Magnetic moments of TmMn4B4 (P42/n)

The starting structure is that of LaCo4B4 (P42/n), with La replaced by Tm, and Co replaced by Mn.

Method
VASP relaxed the atoms and the lattice in PBE, with PBE PAW potentials (B, Mn_pv, Tm_3), a 520 eV cutoff, Gaussian smearing of 0.1 eV and 4×4×7 k-points along the computed cell's own vectors. The spins are collinear and spin–orbit coupling is left out, so no moment has an orbital part. An atom's moment is the part within a sphere round it, so the atoms' moments needn't add up to the cell's. In a test, such moments on V to Ni lay typically 0.2 to 0.4 μB from measured ordered moments. In a test, a search of spin orders like the one below ended with antiparallel spins for three in four known antiferromagnets, and with parallel ones for seven in eight ferromagnets.

Computing times, on virtual CPUs of a shared server
Method | k-points | Work | Runs | Total CPU time
PBE (VASP) | 4×4×7 | 1 cell of 18 atoms, relaxed | 4 | 62 min
A total includes any relaxation, mostly from another method's geometry, and further runs for band edges, spin states, other properties or references, whose cells and meshes can differ.

The 4f electrons of Tm are frozen in the core, as in Tm³⁺, so no computed moment includes theirs. By Hund's rules the free ion has 7 μB, from spin and orbit together, and a crystal's field can lower that. The PBE formation energy is against the pure elements, each relaxed by the same method, and has no fitted corrections. In a test on known compounds, such values lay typically 0.05 eV per atom from measured enthalpies, and over 0.18 in one case of ten. It doesn't show whether the crystal is stable against other compounds.

Structure
The crystal is tetragonal, P42/n (No. 86, origin choice 1), with a = 6.986 Å, c = 3.926 Å. These and the sites are of the conventional cell, and the computed one has 18 atoms.

Element | Site | Position | Spin moment in PBE, without the 4f electrons of Tm (μB)
B | 8g | 0.1914, 0.3274, 0.1145 | −0.07
Mn | 8g | 0.1290, 0.6182, 0.1193 | 1.17
Tm | 2a | 0, 0, 0 | −0.01

Results
Net spin moment of the 18-atom cell, without the 4f electrons of Tm: PBE gives 8.97 μB
Formation energy: PBE gives −0.452 eV/atom
Volume: PBE gives 10.64 Å³ per atom

In PBE the state given has parallel spins, and no gap or one of under 0.1 eV. Its spins started with sizes of 4 μB on Mn. The crystal was first relaxed from a start with parallel spins, and two other patterns of signs were then tried at that geometry. The first state is the one given. The nearest other had antiparallel spins that cancel, and lay 10 meV per atom of Mn above it. An order that wasn't tried may lie lower. The relaxation kept the symmetry of the atoms and their starting spins. Any distortions of under 0.02 Å were then averaged out.